Relaxed structures: Ga7PAs2Sb4

One point defect at a time was put into Ga7PAs2Sb4: Ga vacancy (site 6 of 7); P-on-As antisite (site 1 of 2); Sb vacancy (site 1 of 4). The perfect cell has 28 atoms. Its lattice was held, and the atoms relaxed.

Ga7PAs2Sb4 (Imm2), relaxed in r2SCAN+rVV10:
{"group": "Imm2", "cell": {"a": 4.165, "b": 4.167, "c": 40.979}, "sites": [["As", "2b", 0, 0.5, 0.3285], ["As", "2b", 0, 0.5, 0.8945], ["Ga", "2a", 0, 0, 0.1422], ["Ga", "2a", 0, 0, 0.2953], ["Ga", "2a", 0, 0, 0.4275], ["Ga", "2a", 0, 0, 0.5656], ["Ga", "2a", 0, 0, 0.7188], ["Ga", "2a", 0, 0, 0.8616], ["Ga", "2a", 0, 0, 0.9891], ["P", "2b", 0, 0.5, 0.4582], ["Sb", "2b", 0, 0.5, 0.0274], ["Sb", "2b", 0, 0.5, 0.1805], ["Sb", "2b", 0, 0.5, 0.6039], ["Sb", "2b", 0, 0.5, 0.7569]]}

A neutral Ga vacancy (site 6 of 7) in Ga7PAs2Sb4 (Imm2), 28-atom cell, relaxed in r2SCAN:
27
Lattice="-4.183 -4.1798 0 4.183 -4.1798 0 -2.0915 2.0899 20.5902" pbc="T T T"
Ga 0 -4.18 0.532
Ga 0 0 0.52
P 0 -6.273 1.788
P 0 -2.086 1.788
Ga -2.091 -2.09 3.109
Ga 2.091 -2.09 3.108
As -2.072 -4.18 4.444
As 2.072 -4.179 4.444
Ga 0 -4.18 5.769
As -0.001 -6.353 6.935
As 0.001 -2.007 6.935
Ga -2.092 -2.09 8.257
Ga 2.092 -2.09 8.258
Sb -2.072 -4.18 9.935
Sb 2.072 -4.18 9.935
Ga 0 -4.18 11.535
Ga 0 0 11.501
Sb -4.182 -2.101 13.128
Sb -0.001 -2.079 13.128
Ga -2.092 -2.09 14.728
Ga 2.091 -2.09 14.726
Sb -2.09 -4.181 16.316
Sb -2.093 0.001 16.316
Ga 0 -4.18 17.925
Ga 0 0 17.921
Sb -4.181 -2.091 19.497
Sb -0.002 -2.089 19.497

A neutral Ga vacancy (site 6 of 7) in Ga7PAs2Sb4 (Imm2), 28-atom cell, relaxed in PBEsol:
27
Lattice="-4.1756 -4.1754 0 4.1756 -4.1754 0 -2.0878 2.0877 20.4758" pbc="T T T"
Ga 0 -4.175 0.56
Ga 0 0 0.576
P 0 -6.251 1.821
P 0 -2.099 1.821
Ga -2.088 -2.088 3.134
Ga 2.088 -2.088 3.136
As -2.166 -4.174 4.485
As 2.166 -4.177 4.485
Ga 0 -4.175 5.688
As 0.002 -6.384 6.828
As -0.002 -1.967 6.828
Ga -2.088 -2.088 8.162
Ga 2.088 -2.088 8.157
Sb -2.058 -4.177 9.835
Sb 2.058 -4.174 9.835
Ga 0 0 11.393
Ga 0 -4.175 11.451
Sb -4.175 -2.106 13.034
Sb 0 -2.07 13.034
Ga -2.088 -2.088 14.637
Ga 2.088 -2.088 14.637
Sb -2.085 -4.175 16.23
Sb -2.09 0 16.23
Ga 0 -4.175 17.844
Ga 0 0 17.839
Sb -4.18 -2.089 19.419
Sb 0.005 -2.087 19.419

A neutral Ga vacancy (site 6 of 7) in Ga7PAs2Sb4 (Imm2), 28-atom cell, relaxed in r2SCAN+rVV10:
27
Lattice="-4.1673 -4.1652 0 4.1673 -4.1652 0 -2.0837 2.0826 20.4893" pbc="T T T"
Ga 0 -4.165 0.542
Ga 0 0 0.541
P 0 -6.244 1.797
P 0 -2.086 1.797
Ga -2.084 -2.083 3.114
Ga 2.084 -2.083 3.115
As -2.107 -4.165 4.451
As 2.107 -4.166 4.451
Ga 0 -4.165 5.718
As 0.001 -6.345 6.875
As -0.001 -1.986 6.875
Ga -2.084 -2.083 8.196
Ga 2.084 -2.083 8.194
Sb -2.061 -4.166 9.868
Sb 2.061 -4.165 9.868
Ga 0 0 11.428
Ga 0 -4.165 11.469
Sb -4.167 -2.095 13.055
Sb -0.001 -2.07 13.055
Ga 2.084 -2.083 14.65
Ga -2.084 -2.083 14.652
Sb -2.082 -4.166 16.237
Sb -2.085 0.001 16.237
Ga 0 -4.165 17.843
Ga 0 0 17.84
Sb -4.167 -2.083 19.412
Sb 0 -2.082 19.412

A neutral P-on-As antisite (site 1 of 2) in Ga7PAs2Sb4 (Imm2), 28-atom cell, relaxed in r2SCAN:
28
Lattice="-4.183 -4.1798 0 4.183 -4.1798 0 -2.0915 2.0899 20.5902" pbc="T T T"
Ga -4.181 -4.175 0.458
Ga -0.002 -4.185 0.458
P 0 -6.27 1.749
P 0 -2.09 1.731
Ga -2.08 -2.089 3.015
Ga 2.08 -2.09 3.015
As -2.091 -4.18 4.378
As 2.092 -4.18 4.379
Ga 0 -4.221 5.742
Ga -4.183 -4.139 5.742
P 0 -6.27 7.06
As 0 -2.09 7.072
Ga -2.037 -6.27 8.392
Ga -2.146 -2.09 8.392
Sb -2.091 -4.18 9.977
Sb 2.091 -4.18 9.976
Ga 0 -4.161 11.554
Ga 0 -0.019 11.554
Sb -4.183 -2.09 13.121
Sb 0 -2.09 13.155
Ga -2.081 -6.269 14.721
Ga -2.102 -2.091 14.721
Sb -2.092 -4.18 16.306
Sb -2.092 0 16.303
Ga 0.002 -4.176 17.887
Ga -0.002 -0.004 17.887
Sb -4.183 -2.09 19.462
Sb 0 -2.09 19.468

A neutral P-on-As antisite (site 1 of 2) in Ga7PAs2Sb4 (Imm2), 28-atom cell, relaxed in PBEsol:
28
Lattice="-4.1756 -4.1754 0 4.1756 -4.1754 0 -2.0878 2.0877 20.4758" pbc="T T T"
Ga -4.173 -4.17 0.463
Ga -0.002 -4.181 0.463
P 0 -6.263 1.742
P 0 -2.088 1.721
Ga -2.075 -2.087 2.995
Ga 2.075 -2.088 2.995
As -2.088 -4.175 4.351
As 2.088 -4.175 4.352
Ga 0 -4.218 5.709
Ga -4.175 -4.133 5.709
P 0 -6.263 7.017
As 0 -2.088 7.03
Ga -2.031 -6.263 8.34
Ga -2.145 -2.088 8.34
Sb -2.088 -4.175 9.918
Sb 2.088 -4.175 9.917
Ga 0.001 -4.153 11.488
Ga -0.001 -0.022 11.488
Sb -4.176 -2.088 13.043
Sb 0 -2.088 13.085
Ga -2.074 -6.262 14.64
Ga -2.101 -2.089 14.64
Sb -2.088 -4.175 16.219
Sb -2.088 0 16.214
Ga 0.003 -4.171 17.792
Ga -0.003 -0.005 17.792
Sb -4.176 -2.088 19.357
Sb 0 -2.088 19.365

A neutral P-on-As antisite (site 1 of 2) in Ga7PAs2Sb4 (Imm2), 28-atom cell, relaxed in r2SCAN+rVV10:
28
Lattice="-4.1673 -4.1652 0 4.1673 -4.1652 0 -2.0837 2.0826 20.4893" pbc="T T T"
Ga -4.166 -4.16 0.46
Ga -0.002 -4.17 0.46
P 0 -6.248 1.743
P 0 -2.083 1.724
Ga -2.072 -2.082 3.001
Ga 2.072 -2.083 3.001
As -2.084 -4.165 4.357
As 2.084 -4.165 4.358
Ga 0 -4.206 5.713
Ga -4.167 -4.124 5.713
P 0 -6.248 7.022
As 0 -2.083 7.035
Ga -2.029 -6.248 8.347
Ga -2.138 -2.083 8.347
Sb -2.084 -4.165 9.925
Sb 2.084 -4.165 9.925
Ga 0 -4.146 11.496
Ga 0 -0.019 11.496
Sb -4.167 -2.083 13.055
Sb 0 -2.083 13.091
Ga -2.073 -6.247 14.649
Ga -2.095 -2.084 14.649
Sb -2.084 -4.165 16.227
Sb -2.084 0 16.223
Ga 0.002 -4.161 17.801
Ga -0.002 -0.004 17.801
Sb -4.167 -2.083 19.368
Sb 0 -2.083 19.375

A neutral Sb vacancy (site 1 of 4) in Ga7PAs2Sb4 (Imm2), 28-atom cell, relaxed in r2SCAN:
27
Lattice="-4.183 -4.1798 0 4.183 -4.1798 0 -2.0915 2.0899 20.5902" pbc="T T T"
Ga 0.538 -4.182 0.75
P 0.174 -6.365 1.485
P 0.174 -1.998 1.483
Ga -1.929 -6.284 2.812
Ga -1.927 -2.08 2.812
As -1.975 -4.182 4.209
As 2.191 -4.182 4.232
Ga -4.098 -4.179 5.614
Ga 0.083 -4.185 5.623
As 0.032 -6.273 7.031
As 0.033 -2.091 7.019
Ga -2.074 -2.09 8.43
Ga 2.092 -2.094 8.435
Sb -2.159 -4.179 10.048
Sb 2.023 -4.186 10.051
Ga -0.091 -4.214 11.666
Ga -0.09 0.03 11.665
Sb -0.152 -2.092 13.234
Sb -4.368 -2.092 13.333
Ga -2.213 -2.093 14.886
Ga 1.832 -2.093 14.953
Sb -2.454 -4.135 16.541
Sb -2.455 -0.05 16.542
Ga -0.403 -4.464 18.242
Ga -0.402 0.28 18.242
Sb 0.095 -2.092 19.364
Ga -5.69 -2.09 20.128

A neutral Sb vacancy (site 1 of 4) in Ga7PAs2Sb4 (Imm2), 28-atom cell, relaxed in PBEsol:
27
Lattice="-4.1756 -4.1754 0 4.1756 -4.1754 0 -2.0878 2.0877 20.4758" pbc="T T T"
Ga 0.528 -4.178 0.634
P 0.151 -1.996 1.449
P 0.151 -6.358 1.452
Ga -1.947 -6.279 2.767
Ga -1.944 -2.076 2.766
As -1.98 -4.177 4.156
As 2.173 -4.178 4.178
Ga -4.097 -4.173 5.559
Ga 0.075 -4.183 5.574
As 0.029 -6.268 6.977
As 0.03 -2.088 6.959
Ga -2.064 -2.088 8.371
Ga 2.088 -2.092 8.377
Sb -2.144 -4.174 9.986
Sb 2.03 -4.182 9.989
Ga -0.075 -4.225 11.609
Ga -0.073 0.046 11.607
Sb -0.13 -2.089 13.15
Sb -4.335 -2.09 13.289
Ga -2.157 -2.09 14.844
Ga 1.836 -2.091 14.901
Sb -2.418 -4.135 16.484
Sb -2.421 -0.045 16.485
Ga -0.375 -4.612 18.229
Ga -4.549 -3.745 18.226
Sb 0.079 -2.09 19.119
Ga -5.806 -2.088 20.198

A neutral Sb vacancy (site 1 of 4) in Ga7PAs2Sb4 (Imm2), 28-atom cell, relaxed in r2SCAN+rVV10:
27
Lattice="-4.1673 -4.1652 0 4.1673 -4.1652 0 -2.0837 2.0826 20.4893" pbc="T T T"
Ga 0.521 -4.167 0.71
P 0.161 -6.349 1.461
P 0.161 -1.985 1.459
Ga -1.933 -6.265 2.785
Ga -1.931 -2.069 2.785
As -1.973 -4.167 4.174
As 2.174 -4.167 4.202
Ga -4.087 -4.163 5.577
Ga 0.076 -4.171 5.59
As 0.028 -6.252 6.992
As 0.03 -2.083 6.977
Ga -2.064 -2.082 8.386
Ga 2.082 -2.087 8.392
Sb -2.149 -4.163 9.999
Sb 2.016 -4.172 10.003
Ga -0.088 -4.207 11.616
Ga -0.086 0.037 11.615
Sb -0.142 -2.085 13.169
Sb -4.349 -2.085 13.287
Ga -2.187 -2.085 14.821
Ga 1.822 -2.086 14.902
Sb -2.428 -4.115 16.479
Sb -2.429 -0.056 16.479
Ga -0.382 -4.485 18.172
Ga -0.382 0.314 18.171
Sb 0.097 -2.085 19.241
Ga -5.682 -2.083 20.068
